Relaxed structures: Cd2SnGeAs4

Shear strain was applied to Cd2SnGeAs4 between [110] and [001]. The strain is the decrease of the right angle between them, in hundredths of a radian. Indices refer to the conventional cell of the ordered crystal (I-42m). On the tetragonal axes of the simpler crystal in which Ge and Sn aren't told apart, [001] is of the type <001> and [110] is of the type <100>. Only the atoms relaxed in the strained cells.

Cd2SnGeAs4 (I-42m), relaxed in PBEsol (Quantum ESPRESSO):
{"group": "I-42m", "cell": {"a": 5.896, "c": 12.161}, "sites": [["As", "8i", 0.2359, 0.2359, 0.6224], ["Cd", "4d", 0, 0.5, 0.25], ["Ge", "2b", 0, 0, 0.5], ["Sn", "2a", 0, 0, 0]]}

Cd2SnGeAs4 (I-42m), +1.5% shear strain between [110] and [001], relaxed in r2SCAN (VASP):
{"group": "Cm", "cell": {"a": 8.358, "b": 8.357, "c": 7.384, "beta": 123.6}, "sites": [["As", "2a", 0.3546, 0.5, 0.242], ["As", "2a", 0.3832, 0, 0.2417], ["As", "4b", 0.3793, 0.2357, 0.7582], ["Cd", "4b", 0.0022, 0.2498, 0.5], ["Ge", "2a", 0.4997, 0, 0], ["Sn", "2a", 0.4996, 0.5, 0]]}

Cd2SnGeAs4 (I-42m), +1.5% shear strain between [110] and [001], relaxed in PBEsol (Quantum ESPRESSO):
{"group": "Cm", "cell": {"a": 8.338, "b": 8.338, "c": 7.321, "beta": 123.85}, "sites": [["As", "2a", 0.3561, 0.5, 0.245], ["As", "2a", 0.3841, 0, 0.2447], ["As", "4b", 0.3779, 0.2359, 0.7552], ["Cd", "4b", 0.0026, 0.2498, 0.4999], ["Ge", "2a", 0.4995, 0, 0], ["Sn", "2a", 0.4994, 0.5, 0]]}

Cd2SnGeAs4 (I-42m), +3% shear strain between [110] and [001], relaxed in r2SCAN (VASP):
{"group": "Cm", "cell": {"a": 8.358, "b": 8.357, "c": 7.332, "beta": 123.01}, "sites": [["As", "2a", 0.3526, 0.5, 0.2422], ["As", "2a", 0.3812, 0, 0.2418], ["As", "4b", 0.3794, 0.2357, 0.7582], ["Cd", "4b", 0.0044, 0.2497, 0.4998], ["Ge", "2a", 0.4993, 0, 0.9999], ["Sn", "2a", 0.4993, 0.5, 0.0001]]}

Cd2SnGeAs4 (I-42m), +3% shear strain between [110] and [001], relaxed in PBEsol (Quantum ESPRESSO):
{"group": "Cm", "cell": {"a": 8.339, "b": 8.338, "c": 7.269, "beta": 123.26}, "sites": [["As", "2a", 0.3538, 0.5, 0.2453], ["As", "2a", 0.3818, 0, 0.2448], ["As", "4b", 0.3782, 0.2359, 0.7551], ["Cd", "4b", 0.0051, 0.2496, 0.4998], ["Ge", "2a", 0.4989, 0, 0.9999], ["Sn", "2a", 0.4989, 0.5, 0.0001]]}

Cd2SnGeAs4 (I-42m), +4.5% shear strain between [110] and [001], relaxed in r2SCAN (VASP):
{"group": "Cm", "cell": {"a": 8.36, "b": 8.357, "c": 7.281, "beta": 122.42}, "sites": [["As", "2a", 0.3506, 0.5, 0.2426], ["As", "2a", 0.3791, 0, 0.2419], ["As", "4b", 0.3797, 0.2357, 0.7582], ["Cd", "4b", 0.0067, 0.2495, 0.4996], ["Ge", "2a", 0.4988, 0, 0.9999], ["Sn", "2a", 0.4988, 0.5, 0.0002]]}

Cd2SnGeAs4 (I-42m), +4.5% shear strain between [110] and [001], relaxed in PBEsol (Quantum ESPRESSO):
{"group": "Cm", "cell": {"a": 8.34, "b": 8.338, "c": 7.218, "beta": 122.67}, "sites": [["As", "2a", 0.3516, 0.5, 0.2458], ["As", "2a", 0.3796, 0, 0.245], ["As", "4b", 0.3785, 0.236, 0.755], ["Cd", "4b", 0.0076, 0.2494, 0.4995], ["Ge", "2a", 0.4983, 0, 0.9999], ["Sn", "2a", 0.4983, 0.5, 0.0002]]}
